Relaxed structures: Pt3Se4Te2

In Pt3Se4Te2, one Se atom in 16 (site 1 of 4) was replaced by S, Cl or I. All runs used one cell of 36 atoms, in which the atoms and the lattice relaxed.

S substituting for Se (site 1 of 4) in Pt3Se4Te2 (P3m1), 1 in 16, relaxed in PBE+D3(BJ) (VASP):
{"group": "P3m1", "cell": {"a": 7.735, "c": 14.546}, "sites": [["Pt", "1b", "1/3", "2/3", 0.3332], ["Pt", "1b", "1/3", "2/3", 0.6761], ["Pt", "1b", "1/3", "2/3", 0.9963], ["Pt", "3d", 0.3285, 0.1643, 0.9976], ["Pt", "3d", 0.3331, 0.1666, 0.3342], ["Pt", "3d", 0.3335, 0.1668, 0.6759], ["S", "1a", 0, 0, 0.0728], ["Se", "1a", 0, 0, 0.4218], ["Se", "1a", 0, 0, 0.7636], ["Se", "1c", "2/3", "1/3", 0.9159], ["Se", "3d", 0.0008, 0.5004, 0.4216], ["Se", "3d", 0.0013, 0.5007, 0.0813], ["Se", "3d", 0.1669, 0.3339, 0.9109], ["Se", "3d", 0.5001, 0.0002, 0.7641], ["Te", "1c", "2/3", "1/3", 0.2373], ["Te", "1c", "2/3", "1/3", 0.5794], ["Te", "3d", 0.1662, 0.3324, 0.2363], ["Te", "3d", 0.1668, 0.3335, 0.5794]]}

Cl substituting for Se (site 1 of 4) in Pt3Se4Te2 (P3m1), 1 in 16, relaxed in PBE+D3(BJ) (VASP):
{"group": "P3m1", "cell": {"a": 7.749, "c": 14.647}, "sites": [["Cl", "1a", 0, 0, 0.0847], ["Pt", "1b", "1/3", "2/3", 0.338], ["Pt", "1b", "1/3", "2/3", 0.676], ["Pt", "1b", "1/3", "2/3", 0.9947], ["Pt", "3d", 0.3332, 0.1666, 0.6752], ["Pt", "3d", 0.3339, 0.1669, 0.336], ["Pt", "3d", 0.338, 0.169, 0.9924], ["Se", "1a", 0, 0, 0.4227], ["Se", "1a", 0, 0, 0.7629], ["Se", "1c", "2/3", "1/3", 0.9082], ["Se", "3d", 0.1657, 0.3314, 0.9105], ["Se", "3d", 0.5005, 0.0011, 0.4236], ["Se", "3d", 0.5009, 0.0019, 0.0771], ["Se", "3d", 0.5014, 0.0027, 0.763], ["Te", "1c", "2/3", "1/3", 0.2391], ["Te", "1c", "2/3", "1/3", 0.5796], ["Te", "3d", 0.1667, 0.3334, 0.5801], ["Te", "3d", 0.1681, 0.3362, 0.2402]]}

I substituting for Se (site 1 of 4) in Pt3Se4Te2 (P3m1), 1 in 16, relaxed in PBE+D3(BJ) (VASP):
{"group": "P3m1", "cell": {"a": 7.774, "c": 14.758}, "sites": [["I", "1a", 0, 0, 0.0876], ["Pt", "1b", "1/3", "2/3", 0.3438], ["Pt", "1b", "1/3", "2/3", 0.6747], ["Pt", "1b", "1/3", "2/3", 0.9917], ["Pt", "3d", 0.3325, 0.1663, 0.675], ["Pt", "3d", 0.3344, 0.1672, 0.3388], ["Pt", "3d", 0.3404, 0.1702, 0.9889], ["Se", "1a", 0, 0, 0.4248], ["Se", "1a", 0, 0, 0.7616], ["Se", "1c", "2/3", "1/3", 0.9032], ["Se", "3d", 0.1674, 0.3348, 0.9064], ["Se", "3d", 0.5002, 0.0004, 0.7611], ["Se", "3d", 0.5006, 0.0012, 0.0739], ["Se", "3d", 0.5015, 0.0031, 0.4266], ["Te", "1c", "2/3", "1/3", 0.2418], ["Te", "1c", "2/3", "1/3", 0.581], ["Te", "3d", 0.1665, 0.3329, 0.5802], ["Te", "3d", 0.1699, 0.3399, 0.2457]]}
